Monoclinic K2V2O3F2 from first principles

The starting structure is that of K2Al2O3F2 (C2/m), with Al replaced by V.

Method
VASP relaxed the atoms and the lattice in PBE+U, with PBE PAW potentials (O, F, K_sv, V_pv), a 520 eV cutoff, Gaussian smearing of 0.05 eV, U = 3.25 eV on V d and 3×3×4 k-points along the computed cell's own vectors. r2SCAN was run once at that geometry, with no U, from the same starting spins. The spins are collinear and spin–orbit coupling is left out, so no moment has an orbital part. An atom's moment is the part within a sphere round it, so the atoms' moments needn't add up to the cell's. In a test, such moments on V to Ni lay typically 0.2 to 0.4 μB from measured ordered moments. In a test, a search of spin orders like the one below ended with antiparallel spins for three in four known antiferromagnets, and with parallel ones for seven in eight ferromagnets.

Computing times, on virtual CPUs of a shared server
Method | k-points | Work | Runs | Total CPU time
PBE+U (VASP) | 3×3×4 | 1 cell of 18 atoms, relaxed | 8 | 3.1 h
r2SCAN (VASP) | 3×3×4 | 1 cell of 18 atoms, fixed geometry | 1 | 62 min
A total includes any relaxation, mostly from another method's geometry, and further runs for band edges, spin states, other properties or references, whose cells and meshes can differ.

A machine-learned potential finds that the relaxed structure, once disturbed, distorts and gains about 18 meV per atom or more. The PBE+U formation energy is against the pure elements, each relaxed by the same method but with no U on V. It includes the fitted corrections of Wang et al. (2021) that the Materials Project uses: −0.687 eV for each O, −0.462 eV for each F and −1.700 eV for each V. In a test on known compounds, such values lay typically 0.05 eV per atom from measured enthalpies, and over 0.18 in one case of ten. It doesn't show whether the crystal is stable against other compounds.

Structure
The crystal is monoclinic (C2/m). Its 18-atom cell in fractional coordinates:
a, b, c = 7.448, 7.448, 6.483 Å; α, β, γ = 91.97°, 91.97°, 70.45°
O 0.5 0 0
O 0.8823 0.8823 0.7469
O 0.2821 0.7179 0
O 0 0.5 0
O 0.7179 0.2821 0
O 0.1177 0.1177 0.2531
F 0.4579 0.8129 0.4138
F 0.1871 0.5421 0.5862
F 0.8129 0.4579 0.4138
F 0.5421 0.1871 0.5862
K 0.8219 0.8219 0.3498
K 0.5935 0.5935 0.7396
K 0.4065 0.4065 0.2604
K 0.1781 0.1781 0.6502
V 0.3318 0.9177 0.1535
V 0.0823 0.6682 0.8465
V 0.9177 0.3318 0.1535
V 0.6682 0.0823 0.8465

Spin moments in μB, in the same order of atoms:
PBE+U: 0.00 0.02 0.00 0.00 0.00 −0.02 0.01 −0.01 0.01 −0.01 0.00 0.00 0.00 0.00 1.84 −1.84 1.84 −1.84
r2SCAN: 0.00 0.02 0.00 0.00 0.00 −0.02 0.02 −0.02 0.02 −0.02 0.00 0.00 0.00 0.00 1.75 −1.75 1.75 −1.75

Results
Property | Method and value
Net spin moment of the 18-atom cell | PBE+U gives 0.00 μB, r2SCAN gives 0.00 μB
Formation energy | PBE+U gives −2.544 eV/atom
Volume | PBE+U gives 18.81 Å³ per atom

In PBE+U the state given has antiparallel spins that cancel, and a gap at the computed k-points. Its spins started with sizes of 3 μB on V. The crystal was first relaxed from a start with parallel spins, and two other patterns of signs were then tried at that geometry. The lower lay 9 meV per atom of V below the first state, so it was relaxed in its turn and is the one given. The first had parallel spins, with a net moment of 8.00 μB for this cell. So small a difference leaves the true order open. The relaxation kept the symmetry of the atoms and their starting spins. Any distortions of under 0.02 Å were then averaged out.